Relaxed structures: HfTa2Pt2S10

Biaxial strain was applied to HfTa2Pt2S10 in the (100) plane. Positive strain is tensile. Indices refer to the conventional cell of the ordered crystal (C2/m). The atoms and the rest of the lattice relaxed, so that the only stress is the imposed one.

HfTa2Pt2S10 (C2/m), relaxed in rVV10:
{"group": "C2/m", "cell": {"a": 13.084, "b": 3.534, "c": 13.415, "beta": 94.13}, "sites": [["Hf", "2c", 0, 0, 0.5], ["Pt", "4i", 0.197, 0, 0.0994], ["S", "4i", 0.0351, 0, 0.1822], ["S", "4i", 0.0757, 0.5, 0.6245], ["S", "4i", 0.1447, 0.5, 0.9841], ["S", "4i", 0.1726, 0, 0.4188], ["S", "4i", 0.2442, 0, 0.7858], ["Ta", "4i", 0.0927, 0.5, 0.3086]]}

HfTa2Pt2S10 (C2/m), relaxed in HSE06+D3(BJ):
{"group": "C2/m", "cell": {"a": 12.642, "b": 3.435, "c": 13.03, "beta": 94.5}, "sites": [["Hf", "2c", 0, 0, 0.5], ["Pt", "4i", 0.1973, 0, 0.0993], ["S", "4i", 0.0337, 0, 0.18], ["S", "4i", 0.0789, 0.5, 0.6268], ["S", "4i", 0.1437, 0.5, 0.9836], ["S", "4i", 0.1763, 0, 0.4202], ["S", "4i", 0.2418, 0, 0.786], ["Ta", "4i", 0.0928, 0.5, 0.3089]]}

HfTa2Pt2S10 (C2/m), -1.5% biaxial strain in the (100) plane, relaxed in r2SCAN+D3(BJ):
{"group": "C2/m", "cell": {"a": 13.308, "b": 3.427, "c": 13.062, "beta": 93.98}, "sites": [["Hf", "2c", 0, 0, 0.5], ["Pt", "4i", 0.1974, 0, 0.0992], ["S", "4i", 0.0389, 0, 0.1783], ["S", "4i", 0.0722, 0.5, 0.6279], ["S", "4i", 0.1482, 0.5, 0.9816], ["S", "4i", 0.17, 0, 0.4215], ["S", "4i", 0.246, 0, 0.7841], ["Ta", "4i", 0.0931, 0.5, 0.308]]}

HfTa2Pt2S10 (C2/m), -1.5% biaxial strain in the (100) plane, relaxed in rVV10:
{"group": "C2/m", "cell": {"a": 13.345, "b": 3.48, "c": 13.216, "beta": 94.81}, "sites": [["Hf", "2c", 0, 0, 0.5], ["Pt", "4i", 0.1966, 0, 0.0993], ["S", "4i", 0.036, 0, 0.178], ["S", "4i", 0.0747, 0.5, 0.6281], ["S", "4i", 0.1463, 0.5, 0.98], ["S", "4i", 0.1707, 0, 0.422], ["S", "4i", 0.246, 0, 0.7822], ["Ta", "4i", 0.0915, 0.5, 0.3083]]}

HfTa2Pt2S10 (C2/m), -1.5% biaxial strain in the (100) plane, relaxed in HSE06+D3(BJ):
{"group": "C2/m", "cell": {"a": 12.836, "b": 3.384, "c": 12.84, "beta": 95.03}, "sites": [["Hf", "2c", 0, 0, 0.5], ["Pt", "4i", 0.1969, 0, 0.0993], ["S", "4i", 0.0339, 0, 0.1761], ["S", "4i", 0.0784, 0.5, 0.63], ["S", "4i", 0.1447, 0.5, 0.9798], ["S", "4i", 0.1748, 0, 0.4228], ["S", "4i", 0.2429, 0, 0.7826], ["Ta", "4i", 0.0917, 0.5, 0.3084]]}

HfTa2Pt2S10 (C2/m), -0.75% biaxial strain in the (100) plane, relaxed in r2SCAN+D3(BJ):
{"group": "C2/m", "cell": {"a": 13.169, "b": 3.453, "c": 13.162, "beta": 93.57}, "sites": [["Hf", "2c", 0, 0, 0.5], ["Pt", "4i", 0.1977, 0, 0.0993], ["S", "4i", 0.0384, 0, 0.1806], ["S", "4i", 0.0728, 0.5, 0.6259], ["S", "4i", 0.1473, 0.5, 0.9838], ["S", "4i", 0.1711, 0, 0.4198], ["S", "4i", 0.245, 0, 0.786], ["Ta", "4i", 0.0937, 0.5, 0.3082]]}

HfTa2Pt2S10 (C2/m), -0.75% biaxial strain in the (100) plane, relaxed in rVV10:
{"group": "C2/m", "cell": {"a": 13.199, "b": 3.507, "c": 13.316, "beta": 94.45}, "sites": [["Hf", "2c", 0, 0, 0.5], ["Pt", "4i", 0.1968, 0, 0.0994], ["S", "4i", 0.0354, 0, 0.1802], ["S", "4i", 0.0754, 0.5, 0.6262], ["S", "4i", 0.1454, 0.5, 0.9822], ["S", "4i", 0.1718, 0, 0.4203], ["S", "4i", 0.245, 0, 0.7841], ["Ta", "4i", 0.0921, 0.5, 0.3085]]}

HfTa2Pt2S10 (C2/m), -0.75% biaxial strain in the (100) plane, relaxed in HSE06+D3(BJ):
{"group": "C2/m", "cell": {"a": 12.724, "b": 3.409, "c": 12.937, "beta": 94.76}, "sites": [["Hf", "2c", 0, 0, 0.5], ["Pt", "4i", 0.1971, 0, 0.0993], ["S", "4i", 0.0336, 0, 0.1782], ["S", "4i", 0.0788, 0.5, 0.6283], ["S", "4i", 0.1441, 0.5, 0.9818], ["S", "4i", 0.1757, 0, 0.4214], ["S", "4i", 0.2422, 0, 0.7844], ["Ta", "4i", 0.0922, 0.5, 0.3086]]}

HfTa2Pt2S10 (C2/m), +0.75% biaxial strain in the (100) plane, relaxed in r2SCAN+D3(BJ):
{"group": "C2/m", "cell": {"a": 12.986, "b": 3.505, "c": 13.362, "beta": 92.69}, "sites": [["Hf", "2c", 0, 0, 0.5], ["Pt", "4i", 0.1981, 0, 0.0994], ["S", "4i", 0.0385, 0, 0.1849], ["S", "4i", 0.0731, 0.5, 0.6223], ["S", "4i", 0.1464, 0.5, 0.9879], ["S", "4i", 0.1726, 0, 0.4168], ["S", "4i", 0.2437, 0, 0.7896], ["Ta", "4i", 0.095, 0.5, 0.3087]]}

HfTa2Pt2S10 (C2/m), +0.75% biaxial strain in the (100) plane, relaxed in rVV10:
{"group": "C2/m", "cell": {"a": 12.996, "b": 3.56, "c": 13.517, "beta": 93.74}, "sites": [["Hf", "2c", 0, 0, 0.5], ["Pt", "4i", 0.1972, 0, 0.0995], ["S", "4i", 0.0352, 0, 0.1842], ["S", "4i", 0.0757, 0.5, 0.6228], ["S", "4i", 0.1443, 0.5, 0.9861], ["S", "4i", 0.1732, 0, 0.4174], ["S", "4i", 0.2436, 0, 0.7875], ["Ta", "4i", 0.0934, 0.5, 0.3087]]}

HfTa2Pt2S10 (C2/m), +0.75% biaxial strain in the (100) plane, relaxed in HSE06+D3(BJ):
{"group": "C2/m", "cell": {"a": 12.571, "b": 3.461, "c": 13.131, "beta": 94.18}, "sites": [["Hf", "2c", 0, 0, 0.5], ["Pt", "4i", 0.1975, 0, 0.0994], ["S", "4i", 0.034, 0, 0.182], ["S", "4i", 0.0788, 0.5, 0.6253], ["S", "4i", 0.1435, 0.5, 0.9855], ["S", "4i", 0.1768, 0, 0.419], ["S", "4i", 0.2414, 0, 0.7877], ["Ta", "4i", 0.0934, 0.5, 0.3092]]}

HfTa2Pt2S10 (C2/m), +1.5% biaxial strain in the (100) plane, relaxed in r2SCAN+D3(BJ):
{"group": "C2/m", "cell": {"a": 12.928, "b": 3.532, "c": 13.462, "beta": 92.19}, "sites": [["Hf", "2c", 0, 0, 0.5], ["Pt", "4i", 0.1983, 0, 0.0994], ["S", "4i", 0.0389, 0, 0.187], ["S", "4i", 0.0728, 0.5, 0.6206], ["S", "4i", 0.1463, 0.5, 0.9898], ["S", "4i", 0.173, 0, 0.4154], ["S", "4i", 0.2434, 0, 0.7914], ["Ta", "4i", 0.0957, 0.5, 0.309]]}

HfTa2Pt2S10 (C2/m), +1.5% biaxial strain in the (100) plane, relaxed in rVV10:
{"group": "C2/m", "cell": {"a": 12.925, "b": 3.587, "c": 13.617, "beta": 93.34}, "sites": [["Hf", "2c", 0, 0, 0.5], ["Pt", "4i", 0.1975, 0, 0.0995], ["S", "4i", 0.0354, 0, 0.1861], ["S", "4i", 0.0755, 0.5, 0.6212], ["S", "4i", 0.1441, 0.5, 0.9879], ["S", "4i", 0.1736, 0, 0.416], ["S", "4i", 0.2432, 0, 0.7892], ["Ta", "4i", 0.0941, 0.5, 0.3088]]}

HfTa2Pt2S10 (C2/m), +1.5% biaxial strain in the (100) plane, relaxed in HSE06+D3(BJ):
{"group": "C2/m", "cell": {"a": 12.518, "b": 3.487, "c": 13.228, "beta": 93.85}, "sites": [["Hf", "2c", 0, 0, 0.5], ["Pt", "4i", 0.1976, 0, 0.0993], ["S", "4i", 0.0344, 0, 0.1839], ["S", "4i", 0.0785, 0.5, 0.6238], ["S", "4i", 0.1434, 0.5, 0.9871], ["S", "4i", 0.1771, 0, 0.4178], ["S", "4i", 0.2414, 0, 0.7893], ["Ta", "4i", 0.0941, 0.5, 0.3094]]}

HfTa2Pt2S10 (C2/m), +1.5% biaxial strain in the (100) plane, other dimensions held, relaxed in r2SCAN+D3(BJ):
{"group": "C2/m", "cell": {"a": 13.067, "b": 3.532, "c": 13.461, "beta": 93.22}, "sites": [["Hf", "2c", 0, 0, 0.5], ["Pt", "4i", 0.1981, 0, 0.0991], ["S", "4i", 0.0404, 0, 0.1854], ["S", "4i", 0.0717, 0.5, 0.6225], ["S", "4i", 0.1478, 0.5, 0.9879], ["S", "4i", 0.1714, 0, 0.4171], ["S", "4i", 0.2456, 0, 0.7901], ["Ta", "4i", 0.0951, 0.5, 0.309]]}

HfTa2Pt2S10 (C2/m), +1.5% biaxial strain in the (100) plane, other dimensions held, relaxed in rVV10:
{"group": "C2/m", "cell": {"a": 13.089, "b": 3.587, "c": 13.618, "beta": 94.16}, "sites": [["Hf", "2c", 0, 0, 0.5], ["Pt", "4i", 0.1973, 0, 0.0992], ["S", "4i", 0.0371, 0, 0.1848], ["S", "4i", 0.0741, 0.5, 0.6228], ["S", "4i", 0.1457, 0.5, 0.9863], ["S", "4i", 0.172, 0, 0.4175], ["S", "4i", 0.2454, 0, 0.788], ["Ta", "4i", 0.0936, 0.5, 0.3089]]}

HfTa2Pt2S10 (C2/m), +1.5% biaxial strain in the (100) plane, other dimensions held, relaxed in HSE06+D3(BJ):
{"group": "C2/m", "cell": {"a": 12.644, "b": 3.487, "c": 13.23, "beta": 94.53}, "sites": [["Hf", "2c", 0, 0, 0.5], ["Pt", "4i", 0.1974, 0, 0.0991], ["S", "4i", 0.0357, 0, 0.1826], ["S", "4i", 0.0776, 0.5, 0.6251], ["S", "4i", 0.1447, 0.5, 0.9857], ["S", "4i", 0.1757, 0, 0.4189], ["S", "4i", 0.2433, 0, 0.7884], ["Ta", "4i", 0.0935, 0.5, 0.3095]]}
